Relaxed structures: MgYCu2

In MgYCu2, every Cu atom was replaced by Ni, Ag or Au. Each began in the structure of MgYCu2, and the atoms and the lattice relaxed within its symmetry.

MgYCu2 (P63/mmc), relaxed in SOGGA11 (VASP):
{"group": "P6_3/mmc", "cell": {"a": 4.625, "c": 8.608}, "sites": [["Cu", "4f", "1/3", "2/3", 0.5893], ["Mg", "2a", 0, 0, 0], ["Y", "2c", "1/3", "2/3", 0.25]]}

MgYNi2 (P63/mmc), relaxed in PBEsol (VASP):
{"group": "P6_3/mmc", "cell": {"a": 4.354, "c": 8.156}, "sites": [["Mg", "2a", 0, 0, 0], ["Ni", "4f", "1/3", "2/3", 0.5927], ["Y", "2c", "1/3", "2/3", 0.25]]}

MgYNi2 (P63/mmc), relaxed in SOGGA11 (VASP):
{"group": "P6_3/mmc", "cell": {"a": 4.507, "c": 8.482}, "sites": [["Mg", "2a", 0, 0, 0], ["Ni", "4f", "1/3", "2/3", 0.5931], ["Y", "2c", "1/3", "2/3", 0.25]]}

MgYAg2 (P63/mmc), relaxed in PBEsol (VASP):
{"group": "P6_3/mmc", "cell": {"a": 4.682, "c": 8.897}, "sites": [["Ag", "4f", "1/3", "2/3", 0.5859], ["Mg", "2a", 0, 0, 0], ["Y", "2c", "1/3", "2/3", 0.25]]}

MgYAg2 (P63/mmc), relaxed in SOGGA11 (VASP):
{"group": "P6_3/mmc", "cell": {"a": 4.817, "c": 9.199}, "sites": [["Ag", "4f", "1/3", "2/3", 0.5851], ["Mg", "2a", 0, 0, 0], ["Y", "2c", "1/3", "2/3", 0.25]]}

MgYAu2 (P63/mmc), relaxed in SOGGA11 (VASP):
{"group": "P6_3/mmc", "cell": {"a": 4.678, "c": 9.025}, "sites": [["Au", "4f", "1/3", "2/3", 0.5841], ["Mg", "2a", 0, 0, 0], ["Y", "2c", "1/3", "2/3", 0.25]]}

MgYAg2 (P63/mmc), held on the lattice of MgYCu2, relaxed in r2SCAN (VASP):
{"group": "P6_3/mmc", "cell": {"a": 4.515, "c": 8.386}, "sites": [["Ag", "4f", "1/3", "2/3", 0.5863], ["Mg", "2a", 0, 0, 0], ["Y", "2c", "1/3", "2/3", 0.25]]}

MgYAg2 (P63/mmc), held on the lattice of MgYCu2, relaxed in PBEsol (VASP):
{"group": "P6_3/mmc", "cell": {"a": 4.494, "c": 8.275}, "sites": [["Ag", "4f", "1/3", "2/3", 0.5864], ["Mg", "2a", 0, 0, 0], ["Y", "2c", "1/3", "2/3", 0.25]]}

MgYAg2 (P63/mmc), held on the lattice of MgYCu2, relaxed in SOGGA11 (VASP):
{"group": "P6_3/mmc", "cell": {"a": 4.626, "c": 8.606}, "sites": [["Ag", "4f", "1/3", "2/3", 0.5859], ["Mg", "2a", 0, 0, 0], ["Y", "2c", "1/3", "2/3", 0.25]]}
